Relaxed structures: Ti5IrGa2

The amount of Al in Ti5IrGa2 was varied, by putting it in place of one Ga atom in cells of 32 and 16 atoms. In each cell the atoms and the lattice relaxed.

Ti5IrGa2 (I4/mmm), relaxed in HSE12s+SOC:
{"group": "I4/mmm", "cell": {"a": 4.531, "c": 11.966}, "sites": [["Ga", "4e", 0, 0, 0.2456], ["Ir", "2b", 0, 0, 0.5], ["Ti", "2a", 0, 0, 0], ["Ti", "8g", 0, 0.5, 0.1204]]}

Al substituting for Ga in Ti5IrGa2 (I4/mmm), 12.5% Al, relaxed in r2SCAN:
{"group": "I4mm", "cell": {"a": 6.42, "c": 24.085}, "sites": [["Al", "2a", 0, 0, 0.8757], ["Ga", "2a", 0, 0, 0.1233], ["Ga", "2a", 0, 0, 0.3784], ["Ga", "2a", 0, 0, 0.6224], ["Ga", "4b", 0, 0.5, 0.1273], ["Ga", "4b", 0, 0.5, 0.3726], ["Ir", "2a", 0, 0, 0.2489], ["Ir", "2a", 0, 0, 0.7511], ["Ir", "4b", 0, 0.5, 0.0005], ["Ti", "2a", 0, 0, 0.5017], ["Ti", "2a", 0, 0, 0.9978], ["Ti", "4b", 0, 0.5, 0.2496], ["Ti", "8c", 0.2469, 0.2469, 0.3102], ["Ti", "8c", 0.2488, 0.2488, 0.6891], ["Ti", "8c", 0.2498, 0.2498, 0.561], ["Ti", "8c", 0.2499, 0.2499, 0.9398]]}

Al substituting for Ga in Ti5IrGa2 (I4/mmm), 12.5% Al, relaxed in PBEsol:
{"group": "I4mm", "cell": {"a": 6.379, "c": 23.859}, "sites": [["Al", "2a", 0, 0, 0.8755], ["Ga", "2a", 0, 0, 0.1237], ["Ga", "2a", 0, 0, 0.3778], ["Ga", "2a", 0, 0, 0.623], ["Ga", "4b", 0, 0.5, 0.1268], ["Ga", "4b", 0, 0.5, 0.3731], ["Ir", "2a", 0, 0, 0.249], ["Ir", "2a", 0, 0, 0.7508], ["Ir", "4b", 0, 0.5, 0.0005], ["Ti", "2a", 0, 0, 0.5011], ["Ti", "2a", 0, 0, 0.9986], ["Ti", "4b", 0, 0.5, 0.2496], ["Ti", "8c", 0.2472, 0.2472, 0.3102], ["Ti", "8c", 0.249, 0.249, 0.689], ["Ti", "8c", 0.2497, 0.2497, 0.4398], ["Ti", "8c", 0.2499, 0.2499, 0.561]]}

Al substituting for Ga in Ti5IrGa2 (I4/mmm), 12.5% Al, relaxed in r2SCAN+SOC:
{"group": "I4mm", "cell": {"a": 6.418, "c": 24.098}, "sites": [["Al", "2a", 0, 0, 0.8757], ["Ga", "2a", 0, 0, 0.1233], ["Ga", "2a", 0, 0, 0.3784], ["Ga", "2a", 0, 0, 0.6224], ["Ga", "4b", 0, 0.5, 0.1273], ["Ga", "4b", 0, 0.5, 0.3726], ["Ir", "2a", 0, 0, 0.2489], ["Ir", "2a", 0, 0, 0.7511], ["Ir", "4b", 0, 0.5, 0.0005], ["Ti", "2a", 0, 0, 0.5018], ["Ti", "2a", 0, 0, 0.9977], ["Ti", "4b", 0, 0.5, 0.2496], ["Ti", "8c", 0.2469, 0.2469, 0.3103], ["Ti", "8c", 0.2488, 0.2488, 0.6891], ["Ti", "8c", 0.2498, 0.2498, 0.561], ["Ti", "8c", 0.2499, 0.2499, 0.9398]]}

Al substituting for Ga in Ti5IrGa2 (I4/mmm), 12.5% Al, relaxed in HSE06 (doubtful: the cells may differ in a second way, such as a distortion that only some of them made, so their differences needn't come from the stated change):
{"group": "I4mm", "cell": {"a": 6.408, "c": 24.035}, "sites": [["Al", "2a", 0, 0, 0.8761], ["Ga", "2a", 0, 0, 0.1233], ["Ga", "2a", 0, 0, 0.3782], ["Ga", "2a", 0, 0, 0.6227], ["Ga", "4b", 0, 0.5, 0.1272], ["Ga", "4b", 0, 0.5, 0.3727], ["Ir", "2a", 0, 0, 0.249], ["Ir", "2a", 0, 0, 0.7509], ["Ir", "4b", 0, 0.5, 0.0005], ["Ti", "2a", 0, 0, 0.5044], ["Ti", "2a", 0, 0, 0.9952], ["Ti", "4b", 0, 0.5, 0.2497], ["Ti", "8c", 0.2472, 0.2472, 0.3097], ["Ti", "8c", 0.2484, 0.2484, 0.5603], ["Ti", "8c", 0.2485, 0.2485, 0.9403], ["Ti", "8c", 0.2489, 0.2489, 0.6897]]}

Al substituting for Ga in Ti5IrGa2 (I4/mmm), 25% Al, relaxed in r2SCAN:
16
Lattice="4.5362 4.5362 0 -4.5421 4.5421 0 2.2711 -2.2711 6.0347" pbc="T T T"
Ir 2.268 2.268 0.017
Ti 0 0 0.076
Ti -0.014 2.268 1.456
Ti -2.274 4.528 1.456
Ti 2.268 4.551 1.456
Ti 0.008 6.81 1.456
Ga -0.003 4.539 2.938
Al 0 0 2.997
Ga -2.271 2.271 3.083
Ga 2.268 2.268 3.059
Ti 2.297 0.004 4.576
Ti 4.532 2.239 4.576
Ti 0.004 2.297 4.576
Ti 2.239 4.532 4.576
Ir 0 0 5.994
Ti 2.268 2.268 5.984

Al substituting for Ga in Ti5IrGa2 (I4/mmm), 25% Al, relaxed in PBEsol:
16
Lattice="4.5072 4.5072 0 -4.5135 4.5135 0 2.2568 -2.2568 5.9801" pbc="T T T"
Ir 2.254 2.254 0.013
Ti 0 0 0.052
Ti -0.013 2.258 1.443
Ti -2.256 4.501 1.443
Ti 2.249 4.52 1.443
Ti 0.006 6.763 1.443
Ga -0.003 4.51 2.925
Al 0 0 2.976
Ga -2.257 2.257 3.043
Ga 2.254 2.254 3.023
Ti 2.28 0.002 4.535
Ti 4.506 2.227 4.535
Ti 0.002 2.28 4.535
Ti 2.227 4.506 4.535
Ir 0 0 5.946
Ti 2.254 2.254 5.951

Al substituting for Ga in Ti5IrGa2 (I4/mmm), 25% Al, relaxed in r2SCAN+SOC:
16
Lattice="4.5359 4.5359 0 -4.5399 4.5399 0 2.27 -2.27 6.0379" pbc="T T T"
Ir 2.268 2.268 0.018
Ti 0 0 0.074
Ti -0.014 2.268 1.457
Ti -2.272 4.526 1.457
Ti 2.268 4.55 1.457
Ti 0.01 6.808 1.457
Ga -0.002 4.538 2.938
Al 0 0 2.999
Ga -2.27 2.27 3.086
Ga 2.268 2.268 3.061
Ti 2.297 0.004 4.578
Ti 4.532 2.239 4.578
Ti 0.004 2.297 4.578
Ti 2.239 4.532 4.578
Ir 0 0 5.996
Ti 2.268 2.268 5.99

Al substituting for Ga in Ti5IrGa2 (I4/mmm), 25% Al, relaxed in HSE06 (doubtful: the cells may differ in a second way, such as a distortion that only some of them made, so their differences needn't come from the stated change):
16
Lattice="4.5368 4.5368 0 -4.5313 4.5313 0 2.2657 -2.2657 6.0155" pbc="T T T"
Ir 2.268 2.268 0.015
Ti 0 0 0.131
Ti -0.01 2.254 1.44
Ti -2.277 4.521 1.44
Ti 2.283 4.547 1.44
Ti 0.016 6.814 1.44
Ga 0.003 4.534 2.936
Al 0 0 2.973
Ga -2.266 2.266 3.07
Ga 2.268 2.268 3.051
Ti 2.289 0.018 4.575
Ti 4.519 2.248 4.575
Ti 0.018 2.289 4.575
Ti 2.248 4.519 4.575
Ti 2.268 2.268 5.905
Ir 0 0 5.981

Al substituting for Ga in Ti5IrGa2 (I4/mmm), 25% Al, relaxed in HSE12s+SOC (doubtful: the cells may differ in a second way, such as a distortion that only some of them made, so their differences needn't come from the stated change):
16
Lattice="4.5369 4.5369 0 -4.5334 4.5334 0 2.2667 -2.2667 6.0003" pbc="T T T"
Ir 2.268 2.268 0.014
Ti 0 0 0.13
Ti -0.01 2.256 1.438
Ti -2.277 4.523 1.438
Ti 2.281 4.547 1.438
Ti 0.014 6.814 1.438
Ga 0.002 4.535 2.93
Al 0 0 2.962
Ga 2.268 2.268 3.046
Ga -2.267 2.267 3.062
Ti 2.289 0.015 4.563
Ti 4.522 2.248 4.563
Ti 0.015 2.289 4.563
Ti 2.248 4.522 4.563
Ti 2.268 2.268 5.891
Ir 0 0 5.967
